Relaxed structures: Hf3Ge2

In Hf3Ge2, one Hf atom in 18 (4-fold site) was replaced by Na, Ca or Bi. All runs used one cell of 30 atoms, in which the atoms and the lattice relaxed.

Na substituting for Hf (4-fold site) in Hf3Ge2 (P4/mbm), 1 in 18, relaxed in r2SCAN:
{"group": "P4/m", "cell": {"a": 7.115, "c": 11.163}, "sites": [["Ge", "4j", 0.1299, 0.3725, 0], ["Ge", "8l", 0.1302, 0.3685, 0.3328], ["Hf", "1c", 0.5, 0.5, 0], ["Hf", "2g", 0, 0, 0.3491], ["Hf", "2h", 0.5, 0.5, 0.3277], ["Hf", "4k", 0.1712, 0.6678, 0.5], ["Hf", "8l", 0.1723, 0.6671, 0.1669], ["Na", "1a", 0, 0, 0]]}

Na substituting for Hf (4-fold site) in Hf3Ge2 (P4/mbm), 1 in 18, relaxed in PBEsol:
{"group": "P4/m", "cell": {"a": 7.085, "c": 11.01}, "sites": [["Ge", "4j", 0.1299, 0.3729, 0], ["Ge", "8l", 0.1297, 0.3685, 0.3329], ["Hf", "1c", 0.5, 0.5, 0], ["Hf", "2g", 0, 0, 0.3482], ["Hf", "2h", 0.5, 0.5, 0.3286], ["Hf", "4k", 0.1717, 0.6683, 0.5], ["Hf", "8l", 0.1731, 0.6671, 0.1672], ["Na", "1a", 0, 0, 0]]}

Na substituting for Hf (4-fold site) in Hf3Ge2 (P4/mbm), 1 in 18, relaxed in HSE06:
{"group": "P4/m", "cell": {"a": 7.122, "c": 11.201}, "sites": [["Ge", "4j", 0.1302, 0.3733, 0], ["Ge", "8l", 0.1302, 0.3687, 0.3327], ["Hf", "1c", 0.5, 0.5, 0], ["Hf", "2g", 0, 0, 0.3505], ["Hf", "2h", 0.5, 0.5, 0.3268], ["Hf", "4k", 0.1711, 0.6677, 0.5], ["Hf", "8l", 0.1717, 0.6675, 0.1669], ["Na", "1a", 0, 0, 0]]}

Ca substituting for Hf (4-fold site) in Hf3Ge2 (P4/mbm), 1 in 18, relaxed in r2SCAN:
{"group": "P4/m", "cell": {"a": 7.152, "c": 11.156}, "sites": [["Ca", "1a", 0, 0, 0], ["Ge", "4j", 0.1326, 0.3735, 0], ["Ge", "8l", 0.1302, 0.3679, 0.3335], ["Hf", "1c", 0.5, 0.5, 0], ["Hf", "2g", 0, 0, 0.3475], ["Hf", "2h", 0.5, 0.5, 0.3295], ["Hf", "4k", 0.1712, 0.6675, 0.5], ["Hf", "8l", 0.1735, 0.6641, 0.1678]]}

Ca substituting for Hf (4-fold site) in Hf3Ge2 (P4/mbm), 1 in 18, relaxed in PBEsol:
{"group": "P4/m", "cell": {"a": 7.121, "c": 10.986}, "sites": [["Ca", "1a", 0, 0, 0], ["Ge", "4j", 0.1321, 0.3736, 0], ["Ge", "8l", 0.1295, 0.368, 0.3335], ["Hf", "1c", 0.5, 0.5, 0], ["Hf", "2g", 0, 0, 0.346], ["Hf", "2h", 0.5, 0.5, 0.3303], ["Hf", "4k", 0.1719, 0.6682, 0.5], ["Hf", "8l", 0.1745, 0.6648, 0.1678]]}

Ca substituting for Hf (4-fold site) in Hf3Ge2 (P4/mbm), 1 in 18, relaxed in HSE06:
{"group": "P4/m", "cell": {"a": 7.159, "c": 11.195}, "sites": [["Ca", "1a", 0, 0, 0], ["Ge", "4j", 0.1328, 0.3739, 0], ["Ge", "8l", 0.1303, 0.3682, 0.3334], ["Hf", "1c", 0.5, 0.5, 0], ["Hf", "2g", 0, 0, 0.3495], ["Hf", "2h", 0.5, 0.5, 0.3287], ["Hf", "4k", 0.1708, 0.6672, 0.5], ["Hf", "8l", 0.173, 0.6641, 0.1678]]}

Bi substituting for Hf (4-fold site) in Hf3Ge2 (P4/mbm), 1 in 18, relaxed in r2SCAN:
{"group": "P4/m", "cell": {"a": 7.169, "c": 11.062}, "sites": [["Bi", "1a", 0, 0, 0], ["Ge", "4j", 0.1363, 0.3855, 0], ["Ge", "8l", 0.1308, 0.3674, 0.3331], ["Hf", "1c", 0.5, 0.5, 0], ["Hf", "2g", 0, 0, 0.3429], ["Hf", "2h", 0.5, 0.5, 0.3287], ["Hf", "4k", 0.169, 0.6683, 0.5], ["Hf", "8l", 0.1732, 0.6649, 0.167]]}

Bi substituting for Hf (4-fold site) in Hf3Ge2 (P4/mbm), 1 in 18, relaxed in PBEsol:
{"group": "P4/m", "cell": {"a": 7.132, "c": 10.943}, "sites": [["Bi", "1a", 0, 0, 0], ["Ge", "4j", 0.1364, 0.3852, 0], ["Ge", "8l", 0.1305, 0.3679, 0.3334], ["Hf", "1c", 0.5, 0.5, 0], ["Hf", "2g", 0, 0, 0.3418], ["Hf", "2h", 0.5, 0.5, 0.3291], ["Hf", "4k", 0.1695, 0.6686, 0.5], ["Hf", "8l", 0.173, 0.6658, 0.1672]]}

Bi substituting for Hf (4-fold site) in Hf3Ge2 (P4/mbm), 1 in 18, relaxed in HSE06:
{"group": "P4/m", "cell": {"a": 7.182, "c": 11.076}, "sites": [["Bi", "1a", 0, 0, 0], ["Ge", "4j", 0.1359, 0.3849, 0], ["Ge", "8l", 0.1307, 0.3672, 0.3329], ["Hf", "1c", 0.5, 0.5, 0], ["Hf", "2g", 0, 0, 0.3455], ["Hf", "2h", 0.5, 0.5, 0.3279], ["Hf", "4k", 0.169, 0.6676, 0.5], ["Hf", "8l", 0.1733, 0.6644, 0.1667]]}
